Relaxed structures: RhIrO4

The amount of N in RhIrO4 was varied, by putting it in place of one O atom (next to 3 Rh) in cells of 24 and 12 atoms. In each cell the atoms and the lattice relaxed.

N substituting for O (next to 3 Rh) in RhIrO4 (Pmn21), 6.25% N, relaxed in PBEsol (VASP):
24
Lattice="-3.1214 0.0071 -4.4855 3.1214 0.0071 -4.4855 0 -8.9573 0.0142" pbc="T T T"
Ir -0.002 -5.598 -8.956
O -0.005 -6.965 -7.593
O 0.006 -2.493 -7.574
Ir -1.561 -3.334 -6.709
Ir 1.561 -3.339 -6.703
O -0.009 -8.686 -5.867
O 0.002 -4.21 -5.845
O -1.561 -6.453 -5.333
O 1.561 -6.444 -5.35
O -1.561 -1.976 -5.333
O 1.561 -1.969 -5.349
Ir 0.002 -5.605 -4.47
Rh -3.089 -1.07 -4.465
Rh -0.032 -1.07 -4.465
O -1.561 -4.738 -3.604
O 1.561 -4.733 -3.601
N -1.561 -0.253 -3.643
O 1.561 -0.237 -3.621
O 0.005 -6.972 -3.108
O -0.006 -2.5 -3.089
Rh -1.561 -7.911 -2.304
Rh 1.561 -7.843 -2.245
O 0.009 -8.693 -1.381
O -0.002 -4.217 -1.359

N substituting for O (next to 3 Rh) in RhIrO4 (Pmn21), 12.5% N, relaxed in PBEsol (VASP):
12
Lattice="-3.1131 0 0 0 0.0101 -4.4924 0 -8.9807 0.0201" pbc="T T T"
Ir 0 -5.613 -4.472
Rh 0 -1.047 -4.446
O -1.557 -4.746 -3.599
N -1.557 -0.234 -3.636
O 0 -6.986 -3.119
O 0 -2.511 -3.087
Rh -1.557 -7.92 -2.303
Ir -1.557 -3.357 -2.215
O 0 -8.716 -1.383
O 0 -4.229 -1.351
O -1.557 -6.47 -0.855
O -1.557 -1.984 -0.86
